Relaxed structures: IrRh4

In IrRh4, every Ir atom was replaced by Co or Pt. Each began in the structure of IrRh4, and the atoms and the lattice relaxed within its symmetry.

IrRh4 (I4/m), relaxed in r2SCAN (our DFT code):
{"group": "I4/m", "cell": {"a": 6.022, "c": 3.806}, "sites": [["Ir", "2a", 0, 0, 0], ["Rh", "8h", 0.1014, 0.7006, 0.5]]}

IrRh4 (I4/m), relaxed in PBEsol (our DFT code):
{"group": "I4/m", "cell": {"a": 5.992, "c": 3.788}, "sites": [["Ir", "2a", 0, 0, 0], ["Rh", "8h", 0.1013, 0.7005, 0.5]]}

IrRh4 (I4/m), relaxed in vdW-DF3-opt2 (Quantum ESPRESSO):
{"group": "I4/m", "cell": {"a": 6.03, "c": 3.811}, "sites": [["Ir", "2a", 0, 0, 0], ["Rh", "8h", 0.1013, 0.7006, 0.5]]}

IrRh4 (I4/m), relaxed in HSE06 (our DFT code):
{"group": "I4/m", "cell": {"a": 5.986, "c": 3.786}, "sites": [["Ir", "2a", 0, 0, 0], ["Rh", "8h", 0.1015, 0.7007, 0.5]]}

IrRh4 (I4/m), relaxed in BLYP (SIESTA):
{"group": "I4/m", "cell": {"a": 6.183, "c": 3.904}, "sites": [["Ir", "2a", 0, 0, 0], ["Rh", "8h", 0.1014, 0.7007, 0.5]]}

CoRh4 (I4/m), spin-polarized, relaxed in HSE06 (our DFT code):
{"group": "I4/m", "cell": {"a": 5.942, "c": 3.815}, "sites": [["Co", "2a", 0, 0, 0], ["Rh", "8h", 0.1034, 0.701, 0.5]]}

CoRh4 (I4/m), spin-polarized, relaxed in BLYP (SIESTA) (doubtful):
{"group": "I4/m", "cell": {"a": 6.098, "c": 3.856}, "sites": [["Co", "2a", 0, 0, 0], ["Rh", "8h", 0.1032, 0.7031, 0.5]]}

PtRh4 (I4/m), relaxed in PBEsol (our DFT code):
{"group": "I4/m", "cell": {"a": 6.02, "c": 3.808}, "sites": [["Pt", "2a", 0, 0, 0], ["Rh", "8h", 0.0984, 0.6983, 0.5]]}

PtRh4 (I4/m), relaxed in vdW-DF3-opt2 (Quantum ESPRESSO):
{"group": "I4/m", "cell": {"a": 6.06, "c": 3.833}, "sites": [["Pt", "2a", 0, 0, 0], ["Rh", "8h", 0.0984, 0.6984, 0.5]]}

PtRh4 (I4/m), relaxed in HSE06 (our DFT code):
{"group": "I4/m", "cell": {"a": 6.024, "c": 3.806}, "sites": [["Pt", "2a", 0, 0, 0], ["Rh", "8h", 0.0974, 0.6981, 0.5]]}

PtRh4 (I4/m), relaxed in BLYP (SIESTA):
{"group": "I4/m", "cell": {"a": 6.221, "c": 3.934}, "sites": [["Pt", "2a", 0, 0, 0], ["Rh", "8h", 0.0981, 0.6981, 0.5]]}

CoRh4 (I4/m), held on the lattice of IrRh4, spin-polarized, relaxed in r2SCAN (our DFT code):
{"group": "I4/m", "cell": {"a": 6.022, "c": 3.806}, "sites": [["Co", "2a", 0, 0, 0], ["Rh", "8h", 0.1029, 0.7023, 0.5]]}

CoRh4 (I4/m), held on the lattice of IrRh4, spin-polarized, relaxed in PBEsol (our DFT code):
{"group": "I4/m", "cell": {"a": 5.992, "c": 3.788}, "sites": [["Co", "2a", 0, 0, 0], ["Rh", "8h", 0.1027, 0.7023, 0.5]]}

CoRh4 (I4/m), held on the lattice of IrRh4, spin-polarized, relaxed in HSE06 (our DFT code):
{"group": "I4/m", "cell": {"a": 5.986, "c": 3.786}, "sites": [["Co", "2a", 0, 0, 0], ["Rh", "8h", 0.103, 0.7015, 0.5]]}

CoRh4 (I4/m), held on the lattice of IrRh4, spin-polarized, relaxed in BLYP (SIESTA):
{"group": "I4/m", "cell": {"a": 6.183, "c": 3.904}, "sites": [["Co", "2a", 0, 0, 0], ["Rh", "8h", 0.1033, 0.7031, 0.5]]}
